Relaxed structures: WMoS2Te2

One point defect at a time was put into WMoS2Te2: Mo-on-Te antisite (next to 3 Mo); Mo-on-W antisite; Li interstitial. The perfect cell has 24 atoms. Its lattice was held, and the atoms relaxed.

A neutral Mo-on-Te antisite (next to 3 Mo) in WMoS2Te2 (P3m1), 24-atom cell, spin-polarized, relaxed in rev-vdW-DF2 (VASP):
{"group": "P3m1", "cell": {"a": 6.698, "c": 13.282}, "sites": [["Mo", "1a", 0, 0, 0.8657], ["Mo", "1c", "2/3", "1/3", 0.7265], ["Mo", "3d", 0.1584, 0.3168, 0.7254], ["S", "1a", 0, 0, 0.6079], ["S", "1c", "2/3", "1/3", 0.386], ["S", "3d", 0.1671, 0.3342, 0.386], ["S", "3d", 0.5006, 0.0012, 0.617], ["Te", "1c", "2/3", "1/3", 0.1292], ["Te", "3d", 0.1657, 0.3313, 0.1294], ["Te", "3d", 0.5009, 0.0018, 0.8719], ["W", "1a", 0, 0, 0.2749], ["W", "3d", 0.5001, 0.0003, 0.2737]]}

A neutral Mo-on-W antisite in WMoS2Te2 (P3m1), 24-atom cell, relaxed in rev-vdW-DF2 (VASP):
{"group": "P3m1", "cell": {"a": 6.698, "c": 13.282}, "sites": [["Mo", "1a", 0, 0, 0.2739], ["Mo", "1c", "2/3", "1/3", 0.7248], ["Mo", "3d", 0.1667, 0.3333, 0.7249], ["S", "1a", 0, 0, 0.6135], ["S", "1c", "2/3", "1/3", 0.3869], ["S", "3d", 0.0001, 0.5, 0.6135], ["S", "3d", 0.1669, 0.3338, 0.3869], ["Te", "1a", 0, 0, 0.8687], ["Te", "1c", "2/3", "1/3", 0.1315], ["Te", "3d", 0.1665, 0.3329, 0.1306], ["Te", "3d", 0.5, 0, 0.8687], ["W", "3d", 0.0017, 0.5009, 0.2755]]}

A neutral Li interstitial in WMoS2Te2 (P3m1), 24-atom cell, relaxed in rev-vdW-DF2 (VASP):
{"group": "P3m1", "cell": {"a": 6.698, "c": 13.282}, "sites": [["Li", "1a", 0, 0, 0.4947], ["Mo", "1b", "1/3", "2/3", 0.7199], ["Mo", "3d", 0.3357, 0.1679, 0.7202], ["S", "1b", "1/3", "2/3", 0.3743], ["S", "1c", "2/3", "1/3", 0.608], ["S", "3d", 0.1676, 0.3351, 0.6094], ["S", "3d", 0.3342, 0.1671, 0.3729], ["Te", "1b", "1/3", "2/3", 0.1154], ["Te", "1c", "2/3", "1/3", 0.8658], ["Te", "3d", 0.1666, 0.3333, 0.865], ["Te", "3d", 0.3334, 0.1667, 0.1164], ["W", "1c", "2/3", "1/3", 0.2616], ["W", "3d", 0.1679, 0.3357, 0.2612]]}
